Crystal record: NaSc2FeO6 (R-3)

This crystal was modelled from NaLa2FeO6 (R-3; itself made from LiLa2FeO6 by substitution) by replacing La by Sc.

VASP relaxed the cell in r2SCAN, with PBE PAW potentials (O, Na_pv, Sc_sv, Fe), a 520 eV cutoff, Gaussian smearing of 0.02 eV. That geometry also served for the hybrid PBE0 (Quantum ESPRESSO). A copy was also relaxed with PBEsol (VASP).

Computing times, on virtual CPUs of a shared AMD EPYC server
Method | k-points | One run
r2SCAN (VASP) | 6×6×6 | not given
r2SCAN (GPAW) | 6×6×6 | 20 min on 8 CPUs
PBEsol (VASP) | 6×6×6 | not given
PBE0 (Quantum ESPRESSO) | 3×3×3 | not given
One run is the wall time to compute the 10-atom cell from scratch, at fixed geometry with those k-points, plus any analysis of its bands, orbitals and charges, which differs between methods.

The spins were started parallel, and another order may lie lower.

data_NaSc2FeO6
_symmetry_space_group_name_H-M 'R-3'
_symmetry_Int_Tables_number 148
_cell_length_a 5.448
_cell_length_b 5.448
_cell_length_c 13.346
_cell_angle_alpha 90
_cell_angle_beta 90
_cell_angle_gamma 120
loop_
_atom_site_label
_atom_site_fract_x
_atom_site_fract_y
_atom_site_fract_z
O1 0.2736 0.2672 0.0842
Na1 0 0 0.5
Fe1 0 0 0
Sc1 0 0 0.2085

Property | Method and value
Band gap (eV) | r2SCAN gives 1.35, PBE0 gives 3.54, PBEsol gives 0.82
Formation energy (eV/atom) | r2SCAN gives −2.558, PBEsol gives −2.391
Spin moment per atom (μB) | r2SCAN gives 0.30, PBE0 gives 0.30, PBEsol gives 0.30
Volume per atom (Å³) | r2SCAN gives 11.43, PBEsol gives 11.42
Highest TO phonon at Γ (cm⁻¹) | PBEsol gives 700

In r2SCAN the valence edge is mainly O p; the conduction edge is mainly Fe d. The machine-learned potential SevenNet-l3i5 disagrees on the volume per atom, giving 12.26 Å³.

At 0 K, PBEsol finds no imaginary vibration at the zone centre.